Relaxed structures from a DFT study of interstitial Ti in BN (F-43m)

They can include metastable forms and reference structures, such as a clean host or a free molecule. Learned potentials proposed many of the starting structures, and made any amorphous part.

A periodic cell (B64N64Ti, charge -2), relaxed in DD-RSH-CAM:
129
Lattice="-7.2194 0 7.2194 0 7.2194 7.2194 -7.2194 7.2194 0" pbc="T T T"
B -3.565 3.614 0.064
B -3.612 1.825 1.787
B -0.011 1.788 1.784
B -5.411 3.614 1.798
B -1.787 3.612 1.824
B -5.411 7.207 1.799
N -2.705 2.707 2.704
N -4.508 4.515 2.709
N -6.323 6.305 2.702
N -8.129 8.107 2.695
B -3.598 0.068 3.576
B -1.82 1.791 3.61
B -7.233 3.617 3.616
B -3.606 3.608 3.606
B -0.059 3.573 3.594
B -5.418 5.413 3.607
B -7.231 7.206 3.612
B -3.616 7.22 3.606
B -5.467 8.962 3.568
B -9.022 5.436 3.691
N -4.513 2.713 4.507
N -6.317 4.517 4.515
N -2.708 4.51 4.51
N -8.097 6.349 4.529
N -4.515 6.316 4.511
N -9.916 8.138 4.51
N -6.351 8.084 4.502
N -8.176 9.878 4.504
B -5.739 10.552 5.284
B -5.417 3.609 5.413
B -7.211 5.423 5.436
B -3.608 5.415 5.413
B -5.425 7.221 5.412
B -9.008 7.252 5.439
B -10.828 9.019 5.41
B -7.261 8.989 5.422
B -3.628 9.022 5.408
B -9.034 10.812 5.416
B -7.222 12.566 5.407
B -8.983 3.632 5.457
B -10.471 5.332 5.81
N -6.315 2.703 6.309
N -4.514 4.515 6.312
N -6.311 6.328 6.323
N -2.706 6.316 6.307
N -11.725 8.121 6.303
N -8.128 8.129 6.332
N -4.518 8.125 6.313
N -9.936 9.926 6.319
N -8.146 11.718 6.337
N -8.061 4.516 6.372
N -9.825 6.443 6.431
N -6.38 9.844 6.374
B -5.414 1.79 7.199
B -7.206 3.612 7.228
B -3.616 3.607 7.217
B -12.554 5.421 7.237
B -5.416 5.424 7.218
B -7.216 7.234 7.231
B -3.609 7.229 7.206
B -10.811 7.254 7.246
B -9.03 9.035 7.232
B -5.418 9.027 7.229
B -7.229 10.822 7.235
B -9.022 12.622 7.217
B -8.97 5.436 7.281
N -8.12 2.696 8.114
N -6.331 4.516 8.104
N -4.51 6.34 8.093
N -13.536 8.102 8.1
N -9.927 8.141 8.136
N -6.32 8.144 8.115
N -2.703 8.119 8.11
N -11.745 9.914 8.094
N -8.134 9.937 8.139
N -4.507 9.928 8.126
N -9.923 11.735 8.107
N -6.305 11.727 8.116
N -8.115 13.524 8.107
N -9.865 4.512 8.192
N -8.098 6.338 8.152
N -11.716 6.35 8.155
B -5.453 3.613 8.983
B -10.808 5.421 9.041
B -7.225 5.424 9.026
B -3.6 5.423 8.992
B -9.022 7.236 9.04
B -5.421 7.266 8.992
B -10.838 9.01 9.009
B -7.226 9.041 9.032
B -9.038 10.838 9.039
B -7.223 12.624 9.023
B -9.023 14.423 9.021
N -11.766 11.748 9.76
N -8.127 4.509 9.92
N -9.919 6.325 9.94
N -6.372 6.382 9.851
N -11.748 8.09 9.904
N -8.135 8.143 9.933
N -4.506 8.185 9.875
N -13.571 9.902 9.889
N -9.935 9.898 9.892
N -6.323 9.945 9.924
N -8.138 11.734 9.945
N -9.921 13.538 9.925
B -5.292 5.734 10.577
B -11.046 10.616 10.574
B -9.013 5.412 10.83
B -7.234 7.237 10.822
B -9.036 9.042 10.837
B -5.418 9.042 10.812
N -11.791 13.778 11.541
N -8.115 6.306 11.723
N -9.931 8.123 11.727
N -6.343 8.156 11.717
N -11.833 9.777 11.664
N -8.121 9.932 11.736
N -13.752 11.535 11.79
Ti -11.733 11.806 11.825
N -9.721 11.87 11.97
B -9.016 7.213 12.625
B -5.402 7.237 12.57
B -7.227 9.029 12.62
N -8.114 8.109 13.523
N -9.922 9.919 13.54
N -13.498 13.503 13.498
N -11.496 11.846 13.789
B -9.024 9.016 14.427
B -14.417 14.41 14.41

A periodic cell (B64N64Ti, net moment 2 μB), relaxed in DD-RSH-CAM:
129
Lattice="-7.2194 0 7.2194 0 7.2194 7.2194 -7.2194 7.2194 0" pbc="T T T"
B -3.561 3.614 0.072
B -0.025 1.78 1.78
B -5.41 3.619 1.8
B -1.793 3.604 1.824
B -5.418 7.205 1.798
N -2.711 2.703 2.706
N -4.508 4.517 2.707
N -6.323 6.306 2.7
N -8.137 8.104 2.698
B -5.48 8.938 3.546
B -5.424 1.825 3.601
B -1.825 1.789 3.603
B -7.225 3.619 3.614
B -3.611 3.609 3.608
B -0.055 3.587 3.566
B -5.418 5.413 3.607
B -1.807 5.418 3.611
B -7.227 7.205 3.606
B -3.616 7.216 3.606
B -8.997 5.444 3.677
N -4.515 2.712 4.508
N -6.316 4.517 4.515
N -2.709 4.514 4.508
N -4.515 6.317 4.508
N -8.09 6.352 4.527
N -9.934 8.121 4.513
N -6.346 8.087 4.494
N -8.15 9.907 4.497
B -5.692 10.552 5.217
B -3.613 1.803 5.411
B -5.417 3.61 5.413
B -1.815 3.606 5.409
B -7.2 5.425 5.433
B -3.612 5.415 5.412
B -0.02 5.407 5.417
B -5.42 7.216 5.409
B -1.808 7.221 5.415
B -8.99 7.262 5.428
B -7.255 8.994 5.406
B -3.614 9.005 5.411
B -8.956 3.615 5.462
B -10.408 5.368 5.84
N -6.316 2.703 6.312
N -4.514 4.514 6.314
N -6.307 6.329 6.324
N -2.712 6.317 6.311
N -11.728 8.121 6.308
N -8.114 8.143 6.322
N -4.516 8.125 6.309
N -9.929 9.93 6.313
N -6.362 9.884 6.321
N -8.13 11.73 6.313
N -8.057 4.513 6.376
N -9.803 6.456 6.44
B -5.422 1.789 7.2
B -7.202 3.604 7.232
B -3.616 3.606 7.21
B -12.564 5.442 7.248
B -5.414 5.419 7.218
B -1.808 5.412 7.216
B -7.206 7.24 7.223
B -3.611 7.222 7.216
B -9.021 9.045 7.223
B -5.407 9.036 7.215
B -1.808 9.013 7.217
B -7.218 10.842 7.217
B -7.216 14.422 7.207
B -8.941 5.428 7.305
B -10.816 7.262 7.255
N -8.126 2.695 8.116
N -6.325 4.512 8.111
N -8.093 6.342 8.149
N -4.515 6.325 8.115
N -13.543 8.103 8.105
N -9.92 8.144 8.13
N -6.314 8.148 8.111
N -2.713 8.115 8.117
N -11.744 9.909 8.094
N -8.121 9.947 8.122
N -4.506 9.933 8.121
N -9.929 11.73 8.111
N -6.3 11.735 8.109
N -8.126 13.525 8.115
N -9.864 4.512 8.188
N -11.716 6.354 8.154
B -5.459 3.587 8.972
B -10.811 5.424 9.045
B -7.233 5.42 9.012
B -3.606 5.409 9.005
B -9.021 7.24 9.039
B -5.417 7.26 8.995
B -10.839 8.994 8.99
B -7.22 9.049 9.024
B -3.616 9.033 9.015
B -9.026 10.843 9.025
B -7.221 12.628 9.022
B -9.036 14.423 9.027
N -11.779 11.7 9.81
N -8.132 4.511 9.916
N -9.918 6.329 9.936
N -6.381 6.368 9.861
N -11.749 8.087 9.897
N -8.132 8.148 9.929
N -4.519 8.159 9.893
N -13.576 9.897 9.885
N -9.922 9.887 9.883
N -6.321 9.945 9.921
N -8.133 11.736 9.941
N -9.944 13.522 9.941
B -11.022 10.552 10.56
B -5.524 5.59 10.716
B -3.641 7.247 10.81
B -7.249 7.26 10.828
B -9.028 9.034 10.839
N -11.826 9.773 11.632
N -11.865 13.7 11.593
N -8.128 6.325 11.727
N -9.932 8.125 11.727
N -6.349 8.159 11.723
N -8.12 9.934 11.736
N -13.659 11.697 11.676
Ti -11.613 11.765 11.864
N -9.695 11.872 11.96
B -5.433 7.246 12.601
B -7.229 9.032 12.628
N -8.124 8.115 13.529
N -9.924 9.925 13.538
N -13.518 13.52 13.516
N -11.491 11.875 13.777

A periodic cell (B64N64Ti, charge +1, net moment 3 μB), relaxed in DD-RSH-CAM:
129
Lattice="-7.2194 0 7.2194 0 7.2194 7.2194 -7.2194 7.2194 0" pbc="T T T"
B -3.559 3.596 0.077
B -3.612 1.812 1.799
B -0.021 1.78 1.785
B -5.411 3.618 1.805
B -1.793 3.6 1.824
B -3.595 5.421 1.827
B -5.42 7.208 1.8
N -2.71 2.703 2.708
N -4.508 4.516 2.708
N -6.32 6.309 2.702
N -8.133 8.106 2.701
B -5.423 1.826 3.601
B -1.824 1.79 3.602
B -7.22 3.618 3.614
B -3.611 3.609 3.609
B -0.06 3.586 3.565
B -5.416 5.414 3.609
B -1.81 5.418 3.613
B -7.225 7.208 3.604
B -3.613 7.215 3.611
B -5.471 8.945 3.554
B -8.99 5.44 3.661
N -4.515 2.711 4.508
N -6.315 4.516 4.514
N -2.709 4.514 4.509
N -8.093 6.346 4.524
N -4.513 6.319 4.51
N -9.935 8.119 4.511
N -6.338 8.099 4.499
N -8.148 9.909 4.499
B -5.71 10.576 5.268
B -7.226 1.812 5.413
B -3.615 1.804 5.409
B -5.415 3.609 5.413
B -1.819 3.608 5.41
B -7.198 5.421 5.43
B -3.612 5.416 5.413
B -0.032 5.417 5.429
B -5.415 7.215 5.412
B -1.807 7.221 5.419
B -8.995 7.254 5.421
B -7.263 8.989 5.401
B -3.6 9.001 5.425
B -8.949 3.597 5.465
B -10.414 5.336 5.831
N -6.315 2.703 6.313
N -4.514 4.514 6.314
N -6.308 6.328 6.322
N -2.711 6.319 6.312
N -11.731 8.119 6.307
N -8.118 8.138 6.319
N -4.513 8.126 6.313
N -9.93 9.928 6.312
N -6.363 9.889 6.331
N -8.134 11.732 6.317
N -8.062 4.51 6.37
N -9.818 6.432 6.425
B -5.423 1.789 7.201
B -7.202 3.6 7.231
B -3.615 3.608 7.206
B -5.411 5.419 7.215
B -1.809 5.417 7.216
B -7.208 7.236 7.22
B -3.606 7.221 7.218
B -10.824 7.254 7.25
B -9.025 9.043 7.22
B -5.402 9.027 7.223
B -1.801 9.009 7.224
B -7.231 10.848 7.228
B -7.218 14.426 7.213
B -12.582 5.438 7.254
B -8.942 5.419 7.302
N -8.122 2.695 8.121
N -6.324 4.513 8.112
N -11.718 6.346 8.15
N -8.1 6.338 8.143
N -4.514 6.326 8.114
N -13.541 8.106 8.109
N -9.924 8.139 8.125
N -6.316 8.147 8.108
N -2.71 8.114 8.12
N -11.743 9.909 8.095
N -8.122 9.945 8.121
N -4.506 9.929 8.126
N -9.926 11.732 8.108
N -6.305 11.735 8.113
N -8.125 13.527 8.117
N -9.872 4.509 8.18
B -5.46 3.586 8.965
B -7.238 5.419 9.006
B -3.596 5.418 8.992
B -9.024 7.236 9.037
B -5.414 7.265 8.989
B -10.843 8.989 8.982
B -7.22 9.049 9.025
B -9.017 10.848 9.014
B -7.221 12.632 9.024
B -9.031 14.426 9.026
N -11.759 11.698 9.804
N -8.13 4.513 9.919
N -9.92 6.328 9.935
N -6.392 6.376 9.851
N -11.743 8.1 9.905
N -8.134 8.148 9.927
N -4.518 8.16 9.891
N -13.565 9.904 9.896
N -9.912 9.891 9.881
N -6.321 9.944 9.922
N -8.129 11.735 9.937
N -9.941 13.522 9.94
B -10.972 10.582 10.54
B -5.537 5.63 10.701
B -7.256 7.265 10.831
B -3.637 7.256 10.802
B -9.021 9.027 10.844
N -11.875 13.713 11.584
N -8.128 6.326 11.728
N -9.929 8.126 11.729
N -6.351 8.16 11.724
N -11.799 9.807 11.664
N -8.116 9.929 11.737
N -13.659 11.695 11.703
Ti -11.633 11.808 11.834
N -9.711 11.829 11.928
B -5.441 7.255 12.606
N -8.122 8.114 13.533
N -9.917 9.919 13.545
N -13.52 13.521 13.519
N -11.532 11.827 13.753

A periodic cell (B64N64Ti, charge +3, net moment 1 μB), relaxed in HSE06:
129
Lattice="-7.2194 0 7.2194 0 7.2194 7.2194 -7.2194 7.2194 0" pbc="T T T"
B -0.002 0.023 0.021
B -1.814 1.811 0.043
B -3.606 3.625 0.022
B -1.817 0.037 1.831
B -3.594 1.812 1.833
B -5.266 3.603 1.798
B -7.249 5.586 1.79
N -2.707 2.721 2.725
N -4.498 4.529 2.723
N -6.319 6.346 2.722
N -8.125 8.14 2.724
B -1.805 1.822 3.626
B -3.591 3.623 3.631
B -0.004 3.623 3.62
B -1.805 5.424 3.621
B -5.351 5.491 3.643
B -10.834 7.235 3.639
B -3.612 7.234 3.622
B -7.222 7.256 3.629
B -5.421 9.041 3.62
B -5.373 1.774 3.663
B -9.078 5.479 3.653
Ti -7.254 3.657 3.966
N -4.513 2.729 4.527
N -2.708 4.526 4.528
N -8.114 6.331 4.523
N -4.477 6.369 4.529
N -9.929 8.135 4.529
N -6.319 8.137 4.527
N -8.125 9.939 4.524
N -6.09 4.743 4.72
B -1.813 3.618 5.412
B -10.834 5.436 5.432
B -3.595 5.437 5.44
B -12.629 7.23 5.432
B -9.036 7.236 5.432
B -1.816 7.216 5.44
B -5.408 7.251 5.439
B -10.829 9.03 5.432
B -7.227 9.033 5.412
B -3.631 9.029 5.439
B -5.342 3.656 5.495
B -7.183 5.505 5.497
N -6.33 2.73 6.319
N -8.112 4.513 6.316
N -9.928 6.329 6.327
N -2.709 6.33 6.34
N -11.735 8.136 6.328
N -8.127 8.139 6.335
N -4.518 8.138 6.342
N -9.924 9.937 6.335
N -6.315 9.936 6.315
N -8.13 11.75 6.316
N -4.474 4.532 6.374
N -6.313 6.372 6.373
B -7.221 10.844 7.092
B -5.418 1.818 7.234
B -7.22 3.621 7.244
B -3.621 3.621 7.24
B -9.028 5.428 7.232
B -1.818 5.44 7.226
B -12.589 5.476 7.187
B -10.832 7.234 7.226
B -7.225 7.226 7.242
B -3.614 7.234 7.247
B -9.074 8.991 7.188
B -5.409 9.03 7.229
B -5.41 5.434 7.261
N -8.125 2.721 8.138
N -9.924 4.527 8.132
N -6.319 4.526 8.138
N -11.736 6.329 8.13
N -8.127 6.324 8.131
N -13.538 8.14 8.133
N -9.927 8.137 8.131
N -6.314 8.107 8.122
N -11.739 9.938 8.132
N -4.487 9.935 8.122
N -9.964 11.753 8.116
N -8.133 13.584 8.116
N -4.513 6.335 8.151
N -2.716 8.133 8.151
N -8.096 9.969 8.158
N -6.348 11.72 8.156
B -7.221 1.826 9.042
B -9.02 3.624 9.042
B -5.425 3.621 9.041
B -10.811 5.435 9.032
B -7.224 5.42 9.041
B -3.636 5.438 9.05
B -9.034 7.21 9.031
B -12.63 7.254 9.031
B -7.2 8.882 9.019
B -10.853 9.031 9.031
B -9.187 10.87 9.009
B -5.41 7.213 9.052
B -7.226 10.84 9.056
N -6.267 9.886 9.79
N -8.201 11.819 9.762
N -8.124 4.525 9.94
N -9.928 6.329 9.934
N -6.32 6.326 9.944
N -11.735 8.136 9.934
N -8.127 8.116 9.942
N -13.54 9.941 9.941
N -9.946 9.939 9.941
N -11.739 11.745 9.943
N -9.938 13.558 9.949
N -4.513 8.133 9.951
B -5.42 5.425 10.845
B -10.855 10.842 10.848
B -7.221 7.209 10.851
B -9.088 8.973 10.862
N -8.125 6.328 11.747
N -9.966 8.1 11.748
N -6.329 8.133 11.746
N -11.737 9.939 11.746
N -13.539 11.745 11.743
N -9.929 11.733 11.743
N -11.734 13.549 11.748
N -8.341 9.71 11.94
B -7.217 5.433 12.631
B -12.631 10.847 12.63
B -7.255 8.961 12.715
B -9.104 10.803 12.717
N -8.131 8.094 13.593
N -9.971 9.932 13.593
N -11.738 11.747 13.554
N -13.537 13.546 13.554

A periodic cell (B64N64Ti, charge +2), relaxed in HSE06:
129
Lattice="-7.2194 0 7.2194 0 7.2194 7.2194 -7.2194 7.2194 0" pbc="T T T"
B -3.57 3.571 0.147
B -5.441 5.442 0.147
N -2.7 2.7 2.692
N -4.505 4.506 2.701
N -6.311 6.312 2.692
N -8.115 8.116 2.676
B -3.568 0.051 3.537
B -0.051 3.569 3.537
B -8.96 5.443 3.537
B -5.443 8.961 3.537
B -5.406 1.802 3.605
B -1.802 1.803 3.576
B -7.209 3.605 3.605
B -3.602 3.604 3.599
B -5.408 5.409 3.599
B -1.802 5.407 3.605
B -7.209 7.21 3.577
B -3.604 7.21 3.605
N -4.504 2.701 4.499
N -6.31 4.508 4.499
N -2.701 4.505 4.5
N -8.096 6.326 4.485
N -4.507 6.311 4.5
N -9.904 8.134 4.484
N -6.325 8.097 4.485
N -8.134 9.905 4.485
B -10.437 5.793 5.172
B -5.793 10.439 5.173
B -5.406 0.023 5.418
B -3.6 1.81 5.398
B -8.987 3.605 5.419
B -5.407 3.605 5.401
B -1.81 3.601 5.399
B -7.201 5.412 5.399
B -3.604 5.408 5.402
B -0.023 5.407 5.418
B -5.41 7.202 5.399
B -8.962 7.269 5.396
B -7.268 8.963 5.397
B -3.604 8.989 5.417
N -6.31 2.702 6.3
N -8.111 4.513 6.303
N -4.505 4.506 6.301
N -6.311 6.312 6.303
N -2.7 6.311 6.3
N -9.844 6.387 6.329
N -11.718 8.119 6.303
N -8.115 8.116 6.311
N -4.511 8.113 6.303
N -6.386 9.845 6.329
N -9.919 9.92 6.303
N -8.119 11.719 6.303
B -5.412 1.8 7.201
B -7.211 3.599 7.202
B -3.604 3.605 7.198
B -8.992 5.406 7.228
B -5.406 5.408 7.198
B -1.799 5.413 7.201
B -10.825 7.239 7.228
B -7.206 7.208 7.215
B -3.599 7.212 7.201
B -9.023 9.024 7.215
B -5.405 8.993 7.228
B -7.238 10.826 7.228
N -8.118 2.702 8.097
N -6.313 4.505 8.1
N -8.108 6.313 8.117
N -4.504 6.314 8.101
N -13.529 8.113 8.097
N -9.918 8.123 8.117
N -6.312 8.109 8.117
N -2.701 8.119 8.097
N -11.726 9.918 8.1
N -8.122 9.919 8.117
N -9.917 11.726 8.101
N -8.112 13.53 8.097
N -9.874 4.513 8.162
N -11.718 6.357 8.161
N -4.511 9.875 8.161
N -6.356 11.719 8.161
B -7.225 1.787 8.983
B -9.006 3.603 9.024
B -5.425 3.587 8.975
B -10.811 5.42 9.045
B -7.222 5.402 8.999
B -3.586 5.425 8.975
B -12.627 7.225 9.024
B -9.016 7.215 9.025
B -5.401 7.223 9
B -1.786 7.225 8.983
B -10.829 9.009 8.999
B -7.214 9.017 9.025
B -3.602 9.006 9.023
B -9.008 10.83 9
B -5.419 10.812 9.044
B -7.224 12.628 9.023
N -8.119 4.503 9.907
N -9.913 6.318 9.931
N -6.319 6.32 9.899
N -11.728 8.112 9.907
N -8.115 8.116 9.925
N -4.502 8.12 9.907
N -13.545 9.906 9.88
N -9.911 9.912 9.899
N -6.317 9.913 9.931
N -11.724 11.725 9.88
N -8.111 11.729 9.907
N -9.905 13.545 9.88
B -5.438 5.439 10.697
B -10.792 10.792 10.698
B -7.219 7.22 10.83
B -9.011 9.012 10.83
N -8.112 6.308 11.724
N -9.922 8.119 11.724
N -6.307 8.113 11.725
N -11.767 9.844 11.667
N -8.118 9.924 11.725
N -13.608 11.683 11.667
N -9.842 11.768 11.668
N -11.683 13.607 11.666
Ti -11.724 11.725 12.392
B -9.018 7.213 12.628
B -7.212 9.019 12.628
N -8.115 8.116 13.52
N -9.945 9.945 13.519
N -13.505 13.506 13.519
N -11.725 11.726 14.031
B -7.212 7.213 14.426
B -9.018 9.019 14.426

A periodic cell (B64N64Ti, charge +3, net moment 1 μB), relaxed in DD-RSH-CAM:
129
Lattice="-7.2194 0 7.2194 0 7.2194 7.2194 -7.2194 7.2194 0" pbc="T T T"
B -0.002 0.023 0.02
B -1.814 1.81 0.044
B -3.607 3.625 0.024
B -1.817 0.038 1.83
B -3.594 1.813 1.834
B -5.267 3.605 1.8
B -7.248 5.587 1.785
N -2.706 2.721 2.726
N -4.496 4.53 2.723
N -6.319 6.345 2.721
N -8.124 8.139 2.724
B -1.804 1.821 3.625
B -3.59 3.622 3.632
B -0.003 3.623 3.62
B -1.803 5.424 3.621
B -5.349 5.49 3.646
B -10.834 7.236 3.639
B -3.612 7.233 3.623
B -7.221 7.255 3.628
B -5.421 9.041 3.619
B -5.374 1.774 3.669
B -9.08 5.48 3.651
Ti -7.274 3.678 3.978
N -4.512 2.729 4.529
N -2.708 4.526 4.528
N -8.112 6.327 4.521
N -4.476 6.37 4.528
N -9.929 8.134 4.529
N -6.318 8.137 4.527
N -8.125 9.938 4.524
N -6.084 4.741 4.722
B -1.813 3.618 5.411
B -10.833 5.435 5.431
B -3.596 5.436 5.441
B -12.628 7.23 5.432
B -9.035 7.234 5.431
B -1.816 7.216 5.44
B -5.408 7.251 5.44
B -10.829 9.029 5.432
B -7.227 9.032 5.411
B -3.631 9.028 5.439
B -5.339 3.657 5.496
B -7.177 5.508 5.5
N -6.329 2.73 6.321
N -8.109 4.511 6.315
N -9.928 6.328 6.326
N -2.709 6.33 6.34
N -11.734 8.135 6.328
N -8.126 8.138 6.333
N -4.518 8.139 6.342
N -9.925 9.937 6.334
N -6.316 9.936 6.315
N -8.13 11.75 6.315
N -4.473 4.531 6.376
N -6.312 6.374 6.376
B -7.221 10.845 7.091
B -5.417 1.818 7.234
B -7.219 3.62 7.245
B -3.621 3.622 7.24
B -9.027 5.427 7.231
B -1.819 5.439 7.225
B -12.587 5.478 7.183
B -10.832 7.232 7.225
B -7.224 7.228 7.244
B -3.614 7.234 7.247
B -9.079 8.985 7.182
B -5.41 9.031 7.23
B -5.409 5.434 7.263
N -8.125 2.72 8.138
N -9.923 4.527 8.131
N -6.319 4.526 8.138
N -11.735 6.329 8.129
N -8.126 6.324 8.13
N -13.537 8.139 8.133
N -9.928 8.136 8.13
N -6.316 8.111 8.125
N -11.739 9.938 8.132
N -4.49 9.936 8.124
N -9.964 11.752 8.115
N -8.133 13.586 8.114
N -4.513 6.337 8.153
N -2.717 8.133 8.152
N -8.099 9.966 8.153
N -6.347 11.719 8.153
B -7.22 1.826 9.041
B -9.02 3.624 9.041
B -5.425 3.62 9.041
B -10.81 5.435 9.031
B -7.224 5.42 9.041
B -3.637 5.437 9.049
B -9.034 7.21 9.031
B -12.63 7.253 9.031
B -7.202 8.886 9.023
B -10.854 9.03 9.031
B -9.189 10.869 9.007
B -5.412 7.215 9.054
B -7.225 10.843 9.05
N -6.28 9.902 9.799
N -8.199 11.816 9.752
N -8.124 4.524 9.94
N -9.927 6.328 9.934
N -6.32 6.325 9.944
N -11.736 8.136 9.934
N -8.128 8.115 9.942
N -13.54 9.941 9.941
N -9.946 9.94 9.94
N -11.74 11.745 9.943
N -9.938 13.558 9.948
N -4.516 8.136 9.952
B -5.42 5.425 10.846
B -10.856 10.841 10.847
B -7.221 7.209 10.851
B -9.088 8.97 10.865
N -8.125 6.328 11.748
N -9.967 8.099 11.747
N -6.33 8.133 11.748
N -11.737 9.939 11.746
N -13.538 11.745 11.743
N -9.927 11.731 11.74
N -11.733 13.549 11.748
N -8.339 9.706 11.941
B -7.217 5.433 12.631
B -12.632 10.847 12.63
B -7.257 8.96 12.716
B -9.106 10.798 12.72
N -8.13 8.093 13.594
N -9.972 9.932 13.594
N -11.737 11.746 13.552
N -13.536 13.546 13.552

A periodic cell (B64N64Ti, charge +2), relaxed in DD-RSH-CAM:
129
Lattice="-7.2194 0 7.2194 0 7.2194 7.2194 -7.2194 7.2194 0" pbc="T T T"
B -3.572 3.573 0.146
B -5.439 5.44 0.146
N -2.698 2.699 2.693
N -4.506 4.507 2.7
N -6.312 6.313 2.692
N -8.115 8.116 2.674
B -3.569 0.052 3.537
B -0.05 3.57 3.537
B -8.959 5.443 3.537
B -5.442 8.96 3.537
B -5.407 1.802 3.606
B -1.801 1.801 3.578
B -7.21 3.605 3.606
B -3.603 3.604 3.598
B -5.408 5.409 3.599
B -7.21 7.21 3.577
N -4.504 2.702 4.499
N -6.31 4.507 4.499
N -2.699 4.504 4.498
N -8.097 6.326 4.485
N -4.506 6.311 4.499
N -9.905 8.134 4.485
N -6.326 8.098 4.484
N -8.133 9.906 4.484
B -10.44 5.79 5.177
B -5.789 10.441 5.177
B -5.408 0.026 5.42
B -3.601 1.811 5.399
B -8.987 3.605 5.419
B -5.407 3.605 5.402
B -1.808 3.602 5.399
B -7.201 5.41 5.399
B -3.603 5.407 5.4
B -0.023 5.407 5.42
B -5.41 7.201 5.398
B -8.962 7.269 5.398
B -7.269 8.963 5.397
B -3.604 8.986 5.422
N -6.311 2.701 6.301
N -8.111 4.511 6.304
N -4.505 4.507 6.301
N -6.309 6.31 6.303
N -2.701 6.311 6.301
N -9.843 6.387 6.328
N -11.719 8.12 6.305
N -8.115 8.116 6.311
N -4.512 8.11 6.305
N -6.386 9.844 6.327
N -9.92 9.922 6.302
N -8.119 11.72 6.305
B -5.413 1.801 7.203
B -7.211 3.599 7.203
B -3.605 3.605 7.199
B -8.992 5.405 7.228
B -5.406 5.406 7.199
B -1.799 5.414 7.203
B -10.826 7.238 7.228
B -7.206 7.206 7.214
B -3.597 7.212 7.204
B -9.024 9.025 7.214
B -5.404 8.994 7.228
B -7.236 10.827 7.228
N -8.119 2.7 8.097
N -6.313 4.505 8.103
N -8.11 6.314 8.116
N -4.505 6.314 8.101
N -13.531 8.112 8.097
N -9.917 8.121 8.115
N -6.313 8.11 8.114
N -2.699 8.12 8.098
N -11.725 9.918 8.102
N -8.12 9.919 8.115
N -9.918 11.727 8.101
N -8.11 13.532 8.097
N -9.875 4.511 8.161
N -11.72 6.356 8.162
N -4.51 9.876 8.162
N -6.355 11.722 8.162
B -7.223 1.788 8.982
B -9.006 3.603 9.023
B -5.425 3.586 8.977
B -10.811 5.419 9.043
B -7.224 5.402 8.999
B -3.586 5.426 8.976
B -12.628 7.225 9.023
B -9.017 7.214 9.027
B -5.401 7.226 8.998
B -1.786 7.224 8.983
B -10.829 9.006 8.998
B -7.212 9.019 9.025
B -3.602 9.008 9.024
B -9.006 10.83 8.998
B -5.419 10.812 9.043
B -7.224 12.629 9.024
N -8.12 4.502 9.907
N -9.914 6.316 9.931
N -6.321 6.323 9.895
N -11.728 8.11 9.907
N -8.114 8.116 9.922
N -4.501 8.121 9.907
N -13.545 9.905 9.882
N -9.909 9.91 9.895
N -6.316 9.915 9.932
N -11.725 11.726 9.883
N -8.111 11.729 9.907
N -9.905 13.546 9.882
B -5.441 5.445 10.693
B -10.79 10.788 10.692
B -9.02 5.408 10.825
B -10.822 7.21 10.825
B -7.22 7.221 10.83
B -9.011 9.01 10.83
N -8.111 6.309 11.726
N -9.922 8.12 11.726
N -6.308 8.113 11.724
N -11.767 9.841 11.668
N -8.119 9.922 11.725
N -13.605 11.682 11.668
N -9.843 11.77 11.666
N -11.681 13.61 11.669
Ti -11.726 11.727 12.393
B -9.018 7.212 12.629
B -7.212 9.019 12.629
N -8.115 8.116 13.52
N -9.944 9.946 13.518
N -13.505 13.506 13.519
N -11.725 11.726 14.027
B -7.211 7.212 14.423
B -9.019 9.02 14.424
